Crystal record: CdTiN2 (I41/amd)

This crystal was modelled from ZnHfN2 (I41/amd) by replacing Zn by Cd, then replacing Hf by Ti.

How was it computed?
VASP relaxed the cell in r2SCAN, with PBE PAW potentials (N, Ti_sv, Cd), a 520 eV cutoff, Gaussian smearing of 0.1 eV. That geometry also served for the hybrid HSE06 (VASP). A copy was also relaxed with PBEsol (VASP) and the machine-learned potential PET-OMat-S.

Computing times, on virtual CPUs of a shared Intel Xeon server
Method | k-points | One run
r2SCAN (VASP) | 9×9×9 | 5 min on 1 CPU
PBEsol (VASP) | 9×9×9 | 2.9 min on 1 CPU
r2SCAN+rVV10 (VASP) | 9×9×9 | 4.3 min on 2 CPUs
mBEEF (VASP) | 9×9×9 | 7.1 min on 2 CPUs
HSE06 (VASP) | 8×8×8 | 26 min on 16 CPUs
PET-OMat-S | n/a | under 1 s on 1 CPU
One run is the wall time to compute the 8-atom cell from scratch, at fixed geometry with those k-points, plus any analysis of its bands, orbitals and charges, which differs between methods. HSE06 (VASP) takes its exact exchange from every second k-point along each axis.

A machine-learned potential finds that this structure, once disturbed, distorts and gains at least 224 meV per atom.

Where are the atoms?
The crystal is tetragonal (I41/amd). Its primitive cell in fractional coordinates:
a, b, c = 4.45, 4.45, 5.628 Å; α, β, γ = 113.29°, 66.71°, 90°
N 0.7824 0.2176 0.4351
N 0.9676 0.5324 0.0649
N 0.5324 0.9676 0.9351
N 0.2176 0.7824 0.5649
Cd 0.25 0.25 0.5
Cd 0.5 0.5 0
Ti 0 0 0
Ti 0.75 0.75 0.5

Ti has 6 N at 2.03 to 2.25 Å; Cd has 6 N at 2.25 to 2.64 Å.

What does the calculation predict?
Method | Band gap (eV) | Formation energy (eV/atom) | Volume per atom (Å³) | Highest TO phonon at Γ (cm⁻¹)
r2SCAN | 0.08 | −0.626 | 11.55 | n/a
HSE06 | 0.81 | n/a | n/a | n/a
PBEsol | 0.00 | −0.523 | 11.33 | 554
PET-OMat-S | n/a | −0.431 | 11.71 | 547

What is known of its stability?
At 0 K, r2SCAN finds a vibration that is very soft or unstable.